Computed properties of LaNpAu4Ge4 (Cmmm)

LaNpAu4Ge4 was built from NpAu2Si2 (I4/mmm) by replacing Si by Ge, then replacing 50% of the Np by La in an ordered pattern.

VASP relaxed the cell in PBEsol, with PBE PAW potentials (Ge_d, La, Au, Np), a 500 eV cutoff, Gaussian smearing of 0.1 eV. That geometry also served for the hybrid HSE06 (our DFT code).

Computing times, on virtual CPUs of a shared AMD EPYC server
Method | k-points | One run
PBEsol (VASP) | 6×5×6 | not given
r2SCAN-L (VASP) | 6×5×6 | not given
r2SCAN (our DFT code) | 6×5×6 | 1.9 min on 1 CPU
HSE06 (our DFT code) | 6×5×6 | 5 min on 16 CPUs
One run is the wall time to compute the 10-atom cell from scratch, at fixed geometry with those k-points, plus any analysis of its bands, orbitals and charges, which differs between methods.

A machine-learned potential finds that this structure, once disturbed, distorts and gains at least 5 meV per atom. Spin-orbit coupling is strong in a 5f shell, and a method leaves it out unless its name or settings say otherwise. Spin-orbit coupling splits 5f bands by about 1 eV, so the gaps, masses and densities of states of a method without it are rough. PBEsol: Without a Hubbard U, the 5f levels lie too near the Fermi level, and PBEsol's volumes for magnetic 5f compounds are typically 4 to 5% below the measured ones. HSE06 tends to make a metal's bands too wide and its moments too large, so a GGA is often nearer to measurement. The density of states is a broadened average over interpolated bands, and can be 20% or more from the value at the Fermi level itself.

Method | Formation energy (eV/atom) | Volume per atom (Å³) | Density of states within 0.4 eV of E_F (states/eV per atom)
PBEsol | −0.208 | 19.57 | 1.70
HSE06 | n/a | n/a | 0.25

It has no band gap in PBEsol, and the states at the Fermi level are mainly Np f. It has none in HSE06 either. The machine-learned potential MACE-MPA-0 disagrees on the formation energy, giving −0.351 eV/atom.

At 0 K, PBEsol in our DFT code finds it unstable, with imaginary vibration at the zone centre (down to 39i cm⁻¹).

data_LaNpAu4Ge4
_symmetry_space_group_name_H-M 'Cmmm'
_symmetry_Int_Tables_number 65
_cell_length_a 6.115
_cell_length_b 10.432
_cell_length_c 6.135
_cell_angle_alpha 90
_cell_angle_beta 90
_cell_angle_gamma 90
loop_
_atom_site_label
_atom_site_fract_x
_atom_site_fract_y
_atom_site_fract_z
Ge1 0 0.1138 0.5
Ge2 0 0.3846 0
Au1 0.25 0.25 0.2533
La1 0 0 0
Np1 0 0.5 0.5